Crystal record: ZrSnSe4 (I-4)

This crystal was modelled from ZrSnS4 (I-4; itself made from SnS2 by substitution) by replacing S by Se.

Method
The geometry is from PBEsol (GPAW, 550 eV cutoff) under symmetry constraints. Single-point runs followed with the hybrid PBE0@PBE (GPAW) and r2SCAN+rVV10 (VASP). Values from the machine-learned potential MACE-MPA-0 follow a separate relaxation.

Computing times, on virtual CPUs of a shared server
Method | k-points | One run
PBEsol (GPAW) | 7×7×7 | 2.8 min on 2 CPUs
r2SCAN+rVV10 (VASP) | 7×7×7 | not given
PBE0@PBE (GPAW) | 4×4×4 | 1.9 min on 4 CPUs
MACE-MPA-0 | n/a | under 1 s on 1 CPU
One run is the wall time to compute the 6-atom cell from scratch, at fixed geometry with those k-points, plus any analysis of its bands, orbitals and charges, which differs between methods.

Structure
data_ZrSnSe4
_symmetry_space_group_name_H-M 'I-4'
_symmetry_Int_Tables_number 82
_cell_length_a 5.753
_cell_length_b 5.753
_cell_length_c 10.918
_cell_angle_alpha 90
_cell_angle_beta 90
_cell_angle_gamma 90
loop_
_atom_site_label
_atom_site_fract_x
_atom_site_fract_y
_atom_site_fract_z
Se1 0.2767 0.2441 0.1299
Zr1 0 0.5 0.25
Sn1 0 0 0

Zr has 4 Se at 2.53 Å; Sn has 4 Se at 2.55 Å.

Properties
Property | Method and value
Band gap (eV) | PBEsol gives 0.82, PBE0@PBE gives 2.35, r2SCAN+rVV10 gives 1.14
Formation energy (eV/atom) | PBEsol gives −0.581, MACE-MPA-0 gives −0.634
Volume per atom (Å³) | PBEsol gives 30.11, MACE-MPA-0 gives 39.68
Harmonic-mean electron mass (m_e) | PBEsol gives 0.671, r2SCAN+rVV10 gives 0.645

In PBEsol the gap is indirect; the valence edge is mainly Se p; the conduction edge is mainly Zr d, Se p and Sn s.

Stability
At 0 K, MACE-MPA-0 finds almost no stiffness against one strain.